Relaxed structures: Cd6HgSe7

One point defect at a time was put into Cd6HgSe7: Se vacancy (site 4 of 7); Cd vacancy (site 1 of 6); Hg-on-Cd antisite (site 3 of 6). The perfect cell has 42 atoms. Its lattice was held, and the atoms relaxed.

A neutral Se vacancy (site 4 of 7) in Cd6HgSe7 (R3m), 42-atom cell, relaxed in r2SCAN:
41
Lattice="6.5164 -3.7623 0 6.5164 3.7623 0 -2.1721 1.2541 24.7979" pbc="T T T"
Se 4.351 0.056 2.642
Se 0.006 0.077 2.661
Se 8.687 0.054 2.651
Hg 4.33 -2.446 3.629
Hg 2.196 1.313 3.638
Hg 6.518 1.33 3.605
Se 4.304 -2.36 6.319
Se 2.221 1.402 6.324
Se 6.521 1.37 6.299
Cd 6.52 -1.157 7.176
Cd 2.121 -1.089 7.263
Cd 4.405 2.675 7.262
Se 6.521 -1.144 9.847
Se 2.059 -0.997 9.95
Se 4.467 2.766 9.949
Cd 4.362 0.19 10.632
Cd 8.68 0.189 10.633
Cd 0.004 0.286 11.288
Se 4.214 -0.107 13.287
Se 8.827 -0.107 13.287
Cd 4.867 -2.724 13.812
Cd 1.659 1.038 13.812
Cd 6.521 0.631 14.271
Se 2.102 1.104 16.54
Se 10.939 1.104 16.54
Se 6.521 1.114 16.822
Cd 4.256 2.39 17.504
Cd 8.786 2.39 17.504
Cd 6.521 -1.46 17.671
Se 4.33 2.43 20.199
Se 8.711 2.43 20.2
Se 6.522 -1.338 20.312
Cd 4.331 -0.06 21.175
Cd 8.712 -0.058 21.177
Cd 6.519 3.651 21.151
Se 4.346 -0.007 23.848
Se 6.517 3.743 23.833
Se 8.698 -0.004 23.851
Cd -2.161 1.25 24.78
Cd 2.168 1.246 24.764
Cd 6.521 1.247 24.776

A neutral Se vacancy (site 4 of 7) in Cd6HgSe7 (R3m), 42-atom cell, relaxed in PBEsol:
41
Lattice="6.4628 -3.7313 0 6.4628 3.7313 0 -2.1543 1.2438 24.5808" pbc="T T T"
Se 0.005 0.075 2.641
Se 4.313 0.056 2.622
Se 8.615 0.054 2.63
Hg 4.295 -2.426 3.595
Hg 2.175 1.303 3.604
Hg 6.463 1.316 3.575
Se 6.466 1.35 6.247
Se 4.267 -2.344 6.265
Se 2.204 1.387 6.27
Cd 6.466 -1.157 7.122
Cd 2.101 -1.085 7.203
Cd 4.37 2.649 7.205
Se 6.468 -1.132 9.77
Se 2.039 -0.985 9.87
Se 4.433 2.746 9.871
Cd 4.326 0.19 10.549
Cd 8.61 0.191 10.549
Cd 0.005 0.288 11.19
Se 4.168 -0.115 13.176
Se 8.769 -0.115 13.177
Cd 4.844 -2.701 13.682
Cd 1.632 1.03 13.682
Cd 6.469 0.612 14.146
Se 2.085 1.093 16.384
Se 10.851 1.094 16.384
Se 6.468 1.105 16.679
Cd 4.219 2.371 17.345
Cd 8.717 2.371 17.345
Cd 6.468 -1.448 17.509
Se 4.293 2.413 20.017
Se 8.639 2.414 20.018
Se 6.468 -1.322 20.13
Cd 4.295 -0.055 20.987
Cd 8.64 -0.053 20.989
Cd 6.465 3.626 20.96
Se 4.31 -0.003 23.639
Se 8.625 0 23.642
Se 6.462 3.716 23.621
Cd 2.149 1.239 24.546
Cd -2.144 1.243 24.563
Cd 6.466 1.241 24.559

A neutral Cd vacancy (site 1 of 6) in Cd6HgSe7 (R3m), 42-atom cell, relaxed in r2SCAN:
41
Lattice="6.5164 -3.7623 0 6.5164 3.7623 0 -2.1721 1.2541 24.7979" pbc="T T T"
Se -0.002 0.001 2.344
Se 4.344 0.001 2.629
Se 8.688 0 2.629
Hg 4.449 -2.569 3.428
Hg 2.064 1.191 3.427
Hg 6.517 1.379 3.427
Se 4.348 -2.51 6.148
Se 2.167 1.252 6.148
Se 6.516 1.26 6.148
Cd 2.173 -1.255 7.036
Cd 6.516 -1.251 7.035
Cd 4.342 2.507 7.035
Se 2.173 -1.254 9.715
Se 6.516 -1.251 9.714
Se 4.342 2.507 9.714
Cd -0.002 0.001 10.616
Cd 4.344 0 10.623
Cd 8.688 0.001 10.623
Se -0.001 0.001 13.285
Se 4.344 -0.001 13.29
Se 8.69 0.001 13.29
Cd 4.345 -2.509 14.206
Cd 2.171 1.253 14.2
Cd 6.517 1.255 14.2
Se 4.345 -2.509 16.867
Se 2.172 1.254 16.86
Se 6.517 1.254 16.86
Cd 2.17 -1.253 17.788
Cd 6.519 -1.253 17.787
Cd 4.345 2.505 17.787
Se 2.171 -1.253 20.437
Se 6.519 -1.253 20.437
Se 4.345 2.505 20.437
Cd -0.001 0 21.403
Cd 4.345 -0.002 21.404
Cd 8.69 0 21.404
Se 4.346 -0.123 24.021
Se -0.104 0.06 24.02
Se 8.796 0.06 24.021
Cd 2.174 1.253 24.668
Cd 6.519 1.253 24.668

A neutral Cd vacancy (site 1 of 6) in Cd6HgSe7 (R3m), 42-atom cell, relaxed in PBEsol:
41
Lattice="6.4628 -3.7313 0 6.4628 3.7313 0 -2.1543 1.2438 24.5808" pbc="T T T"
Se -0.003 0.002 2.265
Se 4.307 0.001 2.588
Se 8.615 0.001 2.588
Hg 4.414 -2.548 3.373
Hg 2.043 1.181 3.371
Hg 6.461 1.371 3.371
Se 4.314 -2.491 6.07
Se 2.146 1.24 6.069
Se 6.461 1.253 6.069
Cd 2.157 -1.245 6.96
Cd 6.462 -1.238 6.96
Cd 4.303 2.486 6.96
Se 2.155 -1.244 9.62
Se 6.462 -1.241 9.62
Se 4.306 2.486 9.62
Cd -0.001 0.001 10.519
Cd 4.308 0 10.527
Cd 8.617 0.001 10.527
Se -0.001 0 13.17
Se 4.309 -0.002 13.176
Se 8.619 0 13.176
Cd 4.311 -2.489 14.09
Cd 2.154 1.243 14.083
Cd 6.463 1.245 14.083
Se 4.31 -2.488 16.733
Se 2.155 1.243 16.725
Se 6.464 1.243 16.725
Cd 2.153 -1.243 17.65
Cd 6.467 -1.243 17.649
Cd 4.31 2.484 17.649
Se 2.153 -1.243 20.281
Se 6.467 -1.243 20.28
Se 4.309 2.484 20.28
Cd 0.001 0 21.242
Cd 4.31 -0.001 21.243
Cd 8.618 0 21.243
Se 4.311 -0.157 23.841
Se -0.134 0.078 23.839
Se 8.754 0.077 23.841
Cd 2.156 1.242 24.434
Cd 6.465 1.244 24.434

A neutral Hg-on-Cd antisite (site 3 of 6) in Cd6HgSe7 (R3m), 42-atom cell, relaxed in r2SCAN:
42
Lattice="6.5164 -3.7623 0 6.5164 3.7623 0 -2.1721 1.2541 24.7979" pbc="T T T"
Se 0 0 2.636
Se 4.344 -0.001 2.636
Se 8.689 0 2.636
Hg 4.345 -2.508 3.555
Hg 2.172 1.254 3.553
Hg 6.517 1.254 3.553
Se 4.344 -2.508 6.227
Se 2.172 1.254 6.226
Se 6.516 1.254 6.226
Cd 2.172 -1.254 7.094
Cd 6.517 -1.254 7.095
Cd 4.344 2.508 7.095
Se 2.172 -1.254 9.753
Se 6.517 -1.254 9.754
Se 4.344 2.508 9.754
Cd 0 0 10.631
Cd 4.344 0 10.632
Cd 8.689 0 10.632
Se 0 0 13.287
Se 4.344 0 13.287
Se 8.689 0 13.287
Cd 4.343 -2.508 14.164
Cd 2.172 1.253 14.164
Cd 6.518 1.255 14.164
Se 4.36 -2.517 16.819
Se 6.501 1.245 16.819
Se 2.172 1.272 16.819
Hg 2.172 -1.254 17.707
Cd 6.516 -1.254 17.714
Cd 4.344 2.508 17.714
Se 2.172 -1.254 20.386
Se 6.516 -1.254 20.367
Se 4.344 2.508 20.367
Cd -0.004 0.002 21.248
Cd 4.348 0.002 21.248
Cd 8.688 -0.004 21.248
Se -0.001 0.001 23.905
Se 4.345 0.001 23.905
Se 8.688 -0.001 23.905
Cd 4.343 -2.508 24.78
Cd 2.172 1.253 24.78
Cd 6.517 1.255 24.78

A neutral Hg-on-Cd antisite (site 3 of 6) in Cd6HgSe7 (R3m), 42-atom cell, relaxed in PBEsol:
42
Lattice="6.4628 -3.7313 0 6.4628 3.7313 0 -2.1543 1.2438 24.5808" pbc="T T T"
Se 0 0 2.613
Se 4.309 -0.001 2.613
Se 8.618 0 2.613
Hg 4.309 -2.488 3.522
Hg 2.155 1.244 3.52
Hg 6.463 1.243 3.52
Se 4.309 -2.488 6.171
Se 2.154 1.244 6.17
Se 6.463 1.244 6.17
Cd 2.154 -1.244 7.034
Cd 6.463 -1.244 7.035
Cd 4.309 2.487 7.035
Se 2.154 -1.244 9.669
Se 6.463 -1.244 9.67
Se 4.309 2.487 9.67
Cd 0 0 10.539
Cd 4.308 0 10.539
Cd 8.617 0 10.539
Se 0.001 -0.001 13.172
Se 4.308 -0.001 13.172
Se 8.617 0.001 13.172
Cd 4.309 -2.488 14.04
Cd 2.154 1.244 14.04
Cd 6.463 1.244 14.04
Se 4.322 -2.495 16.672
Se 6.449 1.236 16.672
Se 2.154 1.26 16.672
Hg 2.154 -1.244 17.553
Cd 6.463 -1.244 17.557
Cd 4.308 2.488 17.557
Se 2.154 -1.244 20.207
Se 6.463 -1.244 20.189
Se 4.308 2.488 20.189
Cd -0.004 0.002 21.061
Cd 4.312 0.002 21.061
Cd 8.617 -0.004 21.061
Se -0.001 0.001 23.696
Se 4.309 0.001 23.696
Se 8.617 -0.001 23.696
Cd 4.308 -2.487 24.562
Cd 2.154 1.243 24.562
Cd 6.463 1.244 24.562
